Computed properties of Sc3Se2S2 (C2/m)

The starting structure is a calculated one from the Alexandria database (agm003305017).

How was it computed?
Structure relaxed by r2SCAN in the program VASP. Relaxed separately: PBEsol (VASP) and the machine-learned potential PET-OMAD-S.

Computing times, on virtual CPUs of a shared Intel Xeon server
Method | k-points | One run
r2SCAN (VASP) | 11×11×6 | not given
r2SCAN (GPAW) | 11×11×6 | 12 min on 8 CPUs
PBEsol (VASP) | 11×11×6 | not given
mTASK (VASP) | 11×11×6 | not given
PET-OMAD-S | n/a | under 1 s on 1 CPU
One run is the wall time to compute the 7-atom cell from scratch, at fixed geometry with those k-points, plus any analysis of its bands, orbitals and charges, which differs between methods.

The formation energy's elemental references include the S8 molecule. The density of states is a broadened average over interpolated bands, and can be 20% or more from the value at the Fermi level itself.

Where are the atoms?
Monoclinic, C2/m (No. 12), with a = 12.357 Å, b = 3.729 Å, c = 6.581 Å, β = 99.5°
S 4i (0.3726, 0, 0.111)
Sc 2a (0, 0, 0), 4i (0.2449, 0, 0.750)
Se 4i (0.1233, 0, 0.374)

What does the calculation predict?
Property | Method and value
Formation energy (eV/atom) | r2SCAN gives −2.104, PBEsol gives −1.895, PET-OMAD-S gives −1.905
Volume per atom (Å³) | r2SCAN gives 21.37, PBEsol gives 20.41, PET-OMAD-S gives 20.42
Bulk modulus (GPa) | PET-OMAD-S gives 63
Density of states at E_F (states/eV per atom) | r2SCAN gives 0.29, PBEsol gives 0.28

It has no band gap in r2SCAN, and the states at the Fermi level are mainly Sc d.

What is known of its stability?
At 0 K, PET-OMAD-S finds no imaginary vibration in a supercell of 56 atoms.